Relaxed structures: TiW2Mo4Al

The Al and W atoms of TiW2Mo4Al were arranged in different patterns on the sites that they share. All patterns used one cell of 16 atoms with 6 of these sites, and the atoms and the lattice relaxed.

TiW2Mo4Al (R-3m), R-3m order with 100% unlike pairs, relaxed in r2SCAN (VASP):
{"group": "R-3m", "cell": {"a": 4.453, "c": 21.764}, "sites": [["Al", "3a", 0, 0, 0], ["Mo", "6c", 0, 0, 0.1257], ["Mo", "6c", 0, 0, 0.3765], ["Ti", "3b", 0, 0, 0.5], ["W", "6c", 0, 0, 0.2523]]}

TiW2Mo4Al (R-3m), R-3m order with 100% unlike pairs, relaxed in PBEsol (Quantum ESPRESSO):
{"group": "R-3m", "cell": {"a": 4.421, "c": 21.575}, "sites": [["Al", "3a", 0, 0, 0], ["Mo", "6c", 0, 0, 0.1259], ["Mo", "6c", 0, 0, 0.3766], ["Ti", "3b", 0, 0, 0.5], ["W", "6c", 0, 0, 0.2521]]}

TiW2Mo4Al (R3m), R3m order with 75% unlike pairs, relaxed in PBEsol (Quantum ESPRESSO):
{"group": "R3m", "cell": {"a": 4.43, "c": 43.056}, "sites": [["Al", "3a", 0, 0, 0.1246], ["Al", "3a", 0, 0, 0.9999], ["Mo", "3a", 0, 0, 0.0622], ["Mo", "3a", 0, 0, 0.1875], ["Mo", "3a", 0, 0, 0.3122], ["Mo", "3a", 0, 0, 0.4361], ["Mo", "3a", 0, 0, 0.5622], ["Mo", "3a", 0, 0, 0.689], ["Mo", "3a", 0, 0, 0.8134], ["Mo", "3a", 0, 0, 0.9374], ["Ti", "3a", 0, 0, 0.2507], ["Ti", "3a", 0, 0, 0.751], ["W", "3a", 0, 0, 0.3744], ["W", "3a", 0, 0, 0.4983], ["W", "3a", 0, 0, 0.6264], ["W", "3a", 0, 0, 0.8748]]}

TiW2Mo4Al (R3m), R3m order with 50% unlike pairs, relaxed in r2SCAN (VASP):
{"group": "R3m", "cell": {"a": 4.463, "c": 21.75}, "sites": [["Al", "3a", 0, 0, 0.7515], ["Mo", "3a", 0, 0, 0.1262], ["Mo", "3a", 0, 0, 0.3717], ["Mo", "3a", 0, 0, 0.6247], ["Mo", "3a", 0, 0, 0.8775], ["Ti", "3a", 0, 0, 0.4964], ["W", "3a", 0, 0, 0.0027], ["W", "3a", 0, 0, 0.2492]]}

TiW2Mo4Al (R3m), R3m order with 50% unlike pairs, relaxed in PBEsol (Quantum ESPRESSO):
{"group": "R3m", "cell": {"a": 4.431, "c": 21.564}, "sites": [["Al", "3a", 0, 0, 0.2486], ["Mo", "3a", 0, 0, 0.1226], ["Mo", "3a", 0, 0, 0.3755], ["Mo", "3a", 0, 0, 0.628], ["Mo", "3a", 0, 0, 0.8737], ["Ti", "3a", 0, 0, 0.5034], ["W", "3a", 0, 0, 0.7508], ["W", "3a", 0, 0, 0.9975]]}

TiW2Mo4Al (R-3m), R-3m order with 50% unlike pairs, relaxed in PBEsol (Quantum ESPRESSO):
{"group": "R-3m", "cell": {"a": 4.43, "c": 43.154}, "sites": [["Al", "6c", 0, 0, 0.1244], ["Mo", "6c", 0, 0, 0.0617], ["Mo", "6c", 0, 0, 0.1867], ["Mo", "6c", 0, 0, 0.3127], ["Mo", "6c", 0, 0, 0.4375], ["Ti", "6c", 0, 0, 0.2485], ["W", "3a", 0, 0, 0], ["W", "3b", 0, 0, 0.5], ["W", "6c", 0, 0, 0.3758]]}
